Relaxed structures: NbAs

In NbAs, one Nb atom in 18 was replaced by Cd or In. All runs used one cell of 36 atoms, in which the atoms and the lattice relaxed.

NbAs (I41md), relaxed in N12 (VASP):
{"group": "I4_1md", "cell": {"a": 3.416, "c": 11.456}, "sites": [["As", "4a", 0, 0, 0.4174], ["Nb", "4a", 0, 0, 0.9986]]}

NbAs (I41md), relaxed in r2SCAN+SOC (our DFT code):
{"group": "I4_1md", "cell": {"a": 3.457, "c": 11.776}, "sites": [["As", "4a", 0, 0, 0.4168], ["Nb", "4a", 0, 0, 0.9992]]}

Cd substituting for Nb in NbAs (I41md), 1 in 18, relaxed in r2SCAN (our DFT code):
{"group": "Imm2", "cell": {"a": 10.358, "b": 10.47, "c": 11.831}, "sites": [["As", "2a", 0, 0, 0.4171], ["As", "2b", 0, 0.5, 0.1678], ["As", "4c", 0.1626, 0, 0.6697], ["As", "4c", 0.1698, 0.5, 0.9169], ["As", "4d", 0, 0.1739, 0.1675], ["As", "4d", 0, 0.3345, 0.4171], ["As", "8e", 0.1685, 0.336, 0.6659], ["As", "8e", 0.1716, 0.1764, 0.9145], ["Cd", "2a", 0, 0, 0.9971], ["Nb", "2b", 0, 0.5, 0.7502], ["Nb", "4c", 0.1656, 0, 0.2498], ["Nb", "4c", 0.1685, 0.5, 0.4976], ["Nb", "4d", 0, 0.1744, 0.7496], ["Nb", "4d", 0, 0.3387, 0.9995], ["Nb", "8e", 0.1643, 0.1657, 0.5009], ["Nb", "8e", 0.1664, 0.3338, 0.2488]]}

Cd substituting for Nb in NbAs (I41md), 1 in 18, relaxed in PBEsol (our DFT code):
{"group": "Imm2", "cell": {"a": 10.299, "b": 10.416, "c": 11.649}, "sites": [["As", "2a", 0, 0, 0.4175], ["As", "2b", 0, 0.5, 0.1687], ["As", "4c", 0.1628, 0, 0.6703], ["As", "4c", 0.1702, 0.5, 0.9171], ["As", "4d", 0, 0.1727, 0.1667], ["As", "4d", 0, 0.3342, 0.4174], ["As", "8e", 0.168, 0.3359, 0.6666], ["As", "8e", 0.1715, 0.177, 0.9154], ["Cd", "2a", 0, 0, 0.992], ["Nb", "2b", 0, 0.5, 0.7503], ["Nb", "4c", 0.1652, 0, 0.2489], ["Nb", "4c", 0.1679, 0.5, 0.4974], ["Nb", "4d", 0, 0.173, 0.75], ["Nb", "4d", 0, 0.3392, 0.9994], ["Nb", "8e", 0.1639, 0.1655, 0.501], ["Nb", "8e", 0.1665, 0.3336, 0.2483]]}

Cd substituting for Nb in NbAs (I41md), 1 in 18, relaxed in N12 (VASP):
{"group": "Imm2", "cell": {"a": 10.242, "b": 10.348, "c": 11.483}, "sites": [["As", "2a", 0, 0, 0.4175], ["As", "2b", 0, 0.5, 0.1691], ["As", "4c", 0.1631, 0, 0.6709], ["As", "4c", 0.1702, 0.5, 0.9173], ["As", "4d", 0, 0.172, 0.1664], ["As", "4d", 0, 0.3338, 0.4176], ["As", "8e", 0.1677, 0.3358, 0.6668], ["As", "8e", 0.1719, 0.1772, 0.916], ["Cd", "2a", 0, 0, 0.9891], ["Nb", "2b", 0, 0.5, 0.7501], ["Nb", "4c", 0.1651, 0, 0.2485], ["Nb", "4c", 0.1674, 0.5, 0.4972], ["Nb", "4d", 0, 0.1724, 0.7503], ["Nb", "4d", 0, 0.3391, 0.9992], ["Nb", "8e", 0.1638, 0.1652, 0.501], ["Nb", "8e", 0.1663, 0.3333, 0.248]]}

Cd substituting for Nb in NbAs (I41md), 1 in 18, relaxed in r2SCAN+SOC (our DFT code):
{"group": "Imm2", "cell": {"a": 10.358, "b": 10.471, "c": 11.83}, "sites": [["As", "2a", 0, 0, 0.4171], ["As", "2b", 0, 0.5, 0.1678], ["As", "4c", 0.1627, 0, 0.6696], ["As", "4c", 0.1698, 0.5, 0.9169], ["As", "4d", 0, 0.1738, 0.1675], ["As", "4d", 0, 0.3345, 0.4171], ["As", "8e", 0.1685, 0.3361, 0.6659], ["As", "8e", 0.1716, 0.1764, 0.9145], ["Cd", "2a", 0, 0, 0.9969], ["Nb", "2b", 0, 0.5, 0.7502], ["Nb", "4c", 0.1656, 0, 0.2498], ["Nb", "4c", 0.1684, 0.5, 0.4975], ["Nb", "4d", 0, 0.1743, 0.7496], ["Nb", "4d", 0, 0.3387, 0.9995], ["Nb", "8e", 0.1642, 0.1657, 0.501], ["Nb", "8e", 0.1664, 0.3338, 0.2488]]}

Cd substituting for Nb in NbAs (I41md), 1 in 18, relaxed in HSE06 (our DFT code):
{"group": "Imm2", "cell": {"a": 10.313, "b": 10.422, "c": 11.705}, "sites": [["As", "2a", 0, 0, 0.4171], ["As", "2b", 0, 0.5, 0.1678], ["As", "4c", 0.1625, 0, 0.6701], ["As", "4c", 0.1698, 0.5, 0.917], ["As", "4d", 0, 0.174, 0.1673], ["As", "4d", 0, 0.3345, 0.4176], ["As", "8e", 0.1684, 0.3358, 0.6662], ["As", "8e", 0.1721, 0.1765, 0.9148], ["Cd", "2a", 0, 0, 0.9951], ["Nb", "2b", 0, 0.5, 0.7499], ["Nb", "4c", 0.1654, 0, 0.2491], ["Nb", "4c", 0.1683, 0.5, 0.4979], ["Nb", "4d", 0, 0.1741, 0.7499], ["Nb", "4d", 0, 0.3386, 0.9992], ["Nb", "8e", 0.164, 0.1654, 0.5009], ["Nb", "8e", 0.1661, 0.3338, 0.2487]]}

In substituting for Nb in NbAs (I41md), 1 in 18, relaxed in r2SCAN (our DFT code):
{"group": "Imm2", "cell": {"a": 10.371, "b": 10.475, "c": 11.819}, "sites": [["As", "2a", 0, 0, 0.4166], ["As", "2b", 0, 0.5, 0.1685], ["As", "4c", 0.1636, 0, 0.6693], ["As", "4c", 0.1703, 0.5, 0.9171], ["As", "4d", 0, 0.1732, 0.1671], ["As", "4d", 0, 0.335, 0.4176], ["As", "8e", 0.1671, 0.3356, 0.6669], ["As", "8e", 0.1728, 0.178, 0.9145], ["In", "2a", 0, 0, 0.9894], ["Nb", "2b", 0, 0.5, 0.7513], ["Nb", "4c", 0.1661, 0, 0.2495], ["Nb", "4c", 0.1692, 0.5, 0.4988], ["Nb", "4d", 0, 0.1713, 0.7498], ["Nb", "4d", 0, 0.3394, 0.9997], ["Nb", "8e", 0.1636, 0.1656, 0.5009], ["Nb", "8e", 0.1667, 0.3337, 0.2488]]}

In substituting for Nb in NbAs (I41md), 1 in 18, relaxed in PBEsol (our DFT code):
{"group": "Imm2", "cell": {"a": 10.313, "b": 10.417, "c": 11.652}, "sites": [["As", "2a", 0, 0, 0.4168], ["As", "2b", 0, 0.5, 0.1693], ["As", "4c", 0.1635, 0, 0.67], ["As", "4c", 0.1706, 0.5, 0.9175], ["As", "4d", 0, 0.1724, 0.1667], ["As", "4d", 0, 0.3348, 0.4178], ["As", "8e", 0.1669, 0.3356, 0.6672], ["As", "8e", 0.1728, 0.1789, 0.9152], ["In", "2a", 0, 0, 0.9856], ["Nb", "2b", 0, 0.5, 0.7512], ["Nb", "4c", 0.1658, 0, 0.2489], ["Nb", "4c", 0.1689, 0.5, 0.4984], ["Nb", "4d", 0, 0.1711, 0.7501], ["Nb", "4d", 0, 0.3397, 0.9997], ["Nb", "8e", 0.1631, 0.1653, 0.5009], ["Nb", "8e", 0.1668, 0.3334, 0.2484]]}

In substituting for Nb in NbAs (I41md), 1 in 18, relaxed in N12 (VASP):
{"group": "Imm2", "cell": {"a": 10.247, "b": 10.346, "c": 11.494}, "sites": [["As", "2a", 0, 0, 0.4169], ["As", "2b", 0, 0.5, 0.1697], ["As", "4c", 0.1636, 0, 0.6703], ["As", "4c", 0.1705, 0.5, 0.9177], ["As", "4d", 0, 0.1718, 0.1666], ["As", "4d", 0, 0.3346, 0.4179], ["As", "8e", 0.1667, 0.3355, 0.6673], ["As", "8e", 0.1726, 0.1786, 0.9158], ["In", "2a", 0, 0, 0.9849], ["Nb", "2b", 0, 0.5, 0.751], ["Nb", "4c", 0.1659, 0, 0.2486], ["Nb", "4c", 0.1687, 0.5, 0.498], ["Nb", "4d", 0, 0.1708, 0.7502], ["Nb", "4d", 0, 0.3395, 0.9996], ["Nb", "8e", 0.1632, 0.1652, 0.5008], ["Nb", "8e", 0.1667, 0.3332, 0.2481]]}

In substituting for Nb in NbAs (I41md), 1 in 18, relaxed in r2SCAN+SOC (our DFT code):
{"group": "Imm2", "cell": {"a": 10.372, "b": 10.475, "c": 11.82}, "sites": [["As", "2a", 0, 0, 0.4166], ["As", "2b", 0, 0.5, 0.1684], ["As", "4c", 0.1636, 0, 0.6693], ["As", "4c", 0.1702, 0.5, 0.9171], ["As", "4d", 0, 0.1732, 0.1671], ["As", "4d", 0, 0.335, 0.4176], ["As", "8e", 0.1671, 0.3356, 0.6669], ["As", "8e", 0.1728, 0.1779, 0.9145], ["In", "2a", 0, 0, 0.9893], ["Nb", "2b", 0, 0.5, 0.7513], ["Nb", "4c", 0.1661, 0, 0.2495], ["Nb", "4c", 0.1692, 0.5, 0.4988], ["Nb", "4d", 0, 0.1713, 0.7499], ["Nb", "4d", 0, 0.3394, 0.9997], ["Nb", "8e", 0.1636, 0.1656, 0.5009], ["Nb", "8e", 0.1667, 0.3337, 0.2488]]}

In substituting for Nb in NbAs (I41md), 1 in 18, relaxed in HSE06 (our DFT code):
{"group": "Imm2", "cell": {"a": 10.318, "b": 10.43, "c": 11.7}, "sites": [["As", "2a", 0, 0, 0.4164], ["As", "2b", 0, 0.5, 0.1692], ["As", "4c", 0.1627, 0, 0.6691], ["As", "4c", 0.1702, 0.5, 0.9176], ["As", "4d", 0, 0.1733, 0.1674], ["As", "4d", 0, 0.3352, 0.4178], ["As", "8e", 0.1671, 0.3357, 0.6669], ["As", "8e", 0.1725, 0.1784, 0.9145], ["In", "2a", 0, 0, 0.9904], ["Nb", "2b", 0, 0.5, 0.7512], ["Nb", "4c", 0.167, 0, 0.2496], ["Nb", "4c", 0.17, 0.5, 0.4982], ["Nb", "4d", 0, 0.1717, 0.7496], ["Nb", "4d", 0, 0.3398, 0.9998], ["Nb", "8e", 0.1634, 0.1659, 0.5007], ["Nb", "8e", 0.1668, 0.3338, 0.2486]]}
